Relaxed structures: W2O3Se3

In W2O3Se3 at 4 GPa, every W atom was replaced by Mo or Te. Each began in the structure of W2O3Se3, and the atoms and the lattice relaxed at 4 GPa within its symmetry.

Mo2O3Se3 (Cmm2), at 4 GPa, relaxed in r2SCAN (VASP):
{"group": "Cmm2", "cell": {"a": 7.304, "b": 9.119, "c": 5.111}, "sites": [["Mo", "2a", 0, 0, 0.9177], ["Mo", "2b", 0, 0.5, 0.8851], ["O", "2b", 0, 0.5, 0.5557], ["O", "4d", 0.2477, 0.5, 0.9723], ["Se", "2a", 0, 0, 0.4845], ["Se", "4e", 0, 0.2549, 0.1061]]}

Mo2O3Se3 (Cmm2), at 4 GPa, relaxed in PBEsol (VASP):
{"group": "Cmm2", "cell": {"a": 7.321, "b": 9.032, "c": 4.966}, "sites": [["Mo", "2a", 0, 0, 0.9263], ["Mo", "2b", 0, 0.5, 0.8834], ["O", "2b", 0, 0.5, 0.5428], ["O", "4d", 0.247, 0.5, 0.9665], ["Se", "2a", 0, 0, 0.4758], ["Se", "4e", 0, 0.2557, 0.1193]]}

Te2O3Se3 (Cmm2), at 4 GPa, relaxed in r2SCAN (VASP):
{"group": "Cmm2", "cell": {"a": 6.111, "b": 7.76, "c": 7.136}, "sites": [["O", "2b", 0, 0.5, 0.4342], ["O", "4e", 0, 0.2458, 0.1378], ["Se", "2a", 0, 0, 0.5362], ["Se", "4d", 0.2218, 0.5, 0.7553], ["Te", "2a", 0, 0, 0.0654], ["Te", "2b", 0, 0.5, 0.178]]}

Te2O3Se3 (Cmm2), at 4 GPa, relaxed in PBEsol (VASP):
{"group": "Cmm2", "cell": {"a": 6.141, "b": 7.805, "c": 6.866}, "sites": [["O", "2b", 0, 0.5, 0.4524], ["O", "4e", 0, 0.2471, 0.1359], ["Se", "2a", 0, 0, 0.526], ["Se", "4d", 0.2189, 0.5, 0.7524], ["Te", "2a", 0, 0, 0.0655], ["Te", "2b", 0, 0.5, 0.1795]]}
